Computed properties of Cs2AuPBr6 (P4/mmm)

This crystal was modelled from Cs2AuSbI6 (P4/mmm; itself made from CsPbCl3 by substitution) by replacing Sb by P, then replacing I by Br.

Method
We optimised the atoms and lattice with plane-wave r2SCAN in our DFT code, keeping the symmetry. For comparison we relaxed it with PBEsol (our DFT code) and the machine-learned potential PET-OMAD-S.

Computing times, on virtual CPUs of a shared Intel Xeon (Granite Rapids) server
Method | k-points | One run
r2SCAN (our DFT code) | 6×6×3 | 88 s on 1 CPU
r2SCAN (VASP) | 6×6×3 | not given
PBEsol (our DFT code) | 6×6×3 | 65 s on 1 CPU
r2SCAN+D3(BJ) (our DFT code) | 6×6×3 | 65 s on 1 CPU
PET-OMAD-S | n/a | under 1 s on 1 CPU
One run is the wall time to compute the 10-atom cell from scratch, at fixed geometry with those k-points, plus any analysis of its bands, orbitals and charges, which differs between methods.

A machine-learned potential finds that this structure, once disturbed, distorts and gains at least 60 meV per atom. The formation energy's elemental references include the Br2 molecule and orthorhombic P. The density of states is a broadened average over interpolated bands, and can be 20% or more from the value at the Fermi level itself. A review of the runs doubts the density of states, as the k-mesh, or the interpolation on it, may be too coarse.

Structure
{"space_group": "P4/mmm (No. 123)", "abc_angstrom": [5.281, 5.281, 11.443], "angles": [90, 90, 90], "sites": [["P", "1d", 0.5, 0.5, 0.5], ["Br", "2h", 0.5, 0.5, 0.2756], ["Br", "2f", 0, 0.5, 0], ["Br", "2e", 0, 0.5, 0.5], ["Cs", "2g", 0, 0, 0.2476], ["Au", "1c", 0.5, 0.5, 0]]}

Properties
Property | Method and value
Formation energy (eV/atom) | r2SCAN gives −1.081, PBEsol gives −1.006, PET-OMAD-S gives −0.984
Volume per atom (Å³) | r2SCAN gives 31.91, PBEsol gives 30.42, PET-OMAD-S gives 30.53
Bulk modulus (GPa) | PBEsol gives 29, PET-OMAD-S gives 27
Density of states at E_F (states/eV per atom) | r2SCAN gives 0.13, PBEsol gives 0.14

It has no band gap in r2SCAN, and the states at the Fermi level are mainly P p and Br p. With 7×7×4 k-points in place of 6×6×3, r2SCAN gives a density of states at E_F of 0.22 states/eV per atom.

Stability
At 0 K, PET-OMAD-S finds it unstable, with imaginary vibration at the zone centre (down to 74i cm⁻¹).